Relaxed structures: PbZnSe2

In PbZnSe2, every Zn atom was replaced by Mg, Cd or Hg. Each began in the structure of PbZnSe2, and the atoms and the lattice relaxed within its symmetry.

PbZnSe2 (Cm), unstable to distortion according to a learned potential, relaxed in rev-vdW-DF2 (VASP):
{"group": "Cm", "cell": {"a": 11.895, "b": 4.082, "c": 4.591, "beta": 91.89}, "sites": [["Pb", "2a", 0.1325, 0, 0.2316], ["Se", "2a", 0.1492, 0.5, 0.6845], ["Se", "2a", 0.3845, 0, 0.1747], ["Zn", "2a", 0.3338, 0.5, 0.9092]]}

PbZnSe2 (Cm), unstable to distortion according to a learned potential, relaxed in LDA (CP2K):
{"group": "Cm", "cell": {"a": 11.62, "b": 3.998, "c": 4.519, "beta": 91.96}, "sites": [["Pb", "2a", 0.1362, 0, 0.2413], ["Se", "2a", 0.1472, 0.5, 0.6785], ["Se", "2a", 0.3838, 0, 0.1722], ["Zn", "2a", 0.3328, 0.5, 0.908]]}

PbMgSe2 (Cm), unstable to distortion according to a learned potential, relaxed in rev-vdW-DF2 (VASP):
{"group": "Cm", "cell": {"a": 12.223, "b": 4.094, "c": 4.3, "beta": 90.0}, "sites": [["Mg", "2a", 0.3502, 0.5, 0.1799], ["Pb", "2a", 0.131, 0, 0.7663], ["Se", "2a", 0.1448, 0.5, 0.274], ["Se", "2a", 0.374, 0, 0.7798]]}

PbMgSe2 (Cm), unstable to distortion according to a learned potential, relaxed in LDA (CP2K):
{"group": "Cm", "cell": {"a": 11.862, "b": 4.004, "c": 4.153, "beta": 90.12}, "sites": [["Mg", "2a", 0.3553, 0.5, 0.7585], ["Pb", "2a", 0.1316, 0, 0.2474], ["Se", "2a", 0.1402, 0.5, 0.7461], ["Se", "2a", 0.3729, 0, 0.248]]}

PbCdSe2 (Cm), unstable to distortion according to a learned potential, relaxed in r2SCAN+rVV10 (VASP):
{"group": "Cm", "cell": {"a": 12.112, "b": 4.145, "c": 4.345, "beta": 90.56}, "sites": [["Cd", "2a", 0.3518, 0.5, 0.1728], ["Pb", "2a", 0.1321, 0, 0.7643], ["Se", "2a", 0.1398, 0.5, 0.2888], ["Se", "2a", 0.3764, 0, 0.7741]]}

PbCdSe2 (Cm), unstable to distortion according to a learned potential, relaxed in rev-vdW-DF2 (VASP):
{"group": "Cm", "cell": {"a": 12.071, "b": 4.163, "c": 4.375, "beta": 90.61}, "sites": [["Cd", "2a", 0.352, 0.5, 0.1726], ["Pb", "2a", 0.1313, 0, 0.7662], ["Se", "2a", 0.138, 0.5, 0.2883], ["Se", "2a", 0.3788, 0, 0.7729]]}

PbHgSe2 (Cm), unstable to distortion according to a learned potential, relaxed in rev-vdW-DF2 (VASP):
{"group": "Cm", "cell": {"a": 11.917, "b": 4.292, "c": 4.521, "beta": 90.04}, "sites": [["Hg", "2a", 0.3412, 0.5, 0.8872], ["Pb", "2a", 0.1352, 0, 0.2265], ["Se", "2a", 0.1368, 0.5, 0.6649], ["Se", "2a", 0.3868, 0, 0.2214]]}

PbHgSe2 (Cm), unstable to distortion according to a learned potential, relaxed in LDA (CP2K):
{"group": "Cm", "cell": {"a": 11.684, "b": 4.207, "c": 4.378, "beta": 90.8}, "sites": [["Hg", "2a", 0.3423, 0.5, 0.8873], ["Pb", "2a", 0.137, 0, 0.2249], ["Se", "2a", 0.1361, 0.5, 0.658], ["Se", "2a", 0.3846, 0, 0.2298]]}

PbCdSe2 (Cm), held on the lattice of PbZnSe2, relaxed in r2SCAN+rVV10 (VASP):
{"group": "Cm", "cell": {"a": 11.874, "b": 4.053, "c": 4.613, "beta": 92.08}, "sites": [["Cd", "2a", 0.3492, 0.5, 0.8535], ["Pb", "2a", 0.1318, 0, 0.2388], ["Se", "2a", 0.138, 0.5, 0.685], ["Se", "2a", 0.381, 0, 0.2227]]}

PbCdSe2 (Cm), held on the lattice of PbZnSe2, relaxed in rev-vdW-DF2 (VASP):
{"group": "Cm", "cell": {"a": 11.888, "b": 4.081, "c": 4.594, "beta": 91.95}, "sites": [["Cd", "2a", 0.3497, 0.5, 0.8497], ["Pb", "2a", 0.1313, 0, 0.2334], ["Se", "2a", 0.136, 0.5, 0.6905], ["Se", "2a", 0.3831, 0, 0.2264]]}

PbCdSe2 (Cm), held on the lattice of PbZnSe2, relaxed in LDA (CP2K):
{"group": "Cm", "cell": {"a": 11.621, "b": 3.998, "c": 4.518, "beta": 91.92}, "sites": [["Cd", "2a", 0.3513, 0.5, 0.8459], ["Pb", "2a", 0.133, 0, 0.2412], ["Se", "2a", 0.1348, 0.5, 0.685], ["Se", "2a", 0.3809, 0, 0.2279]]}
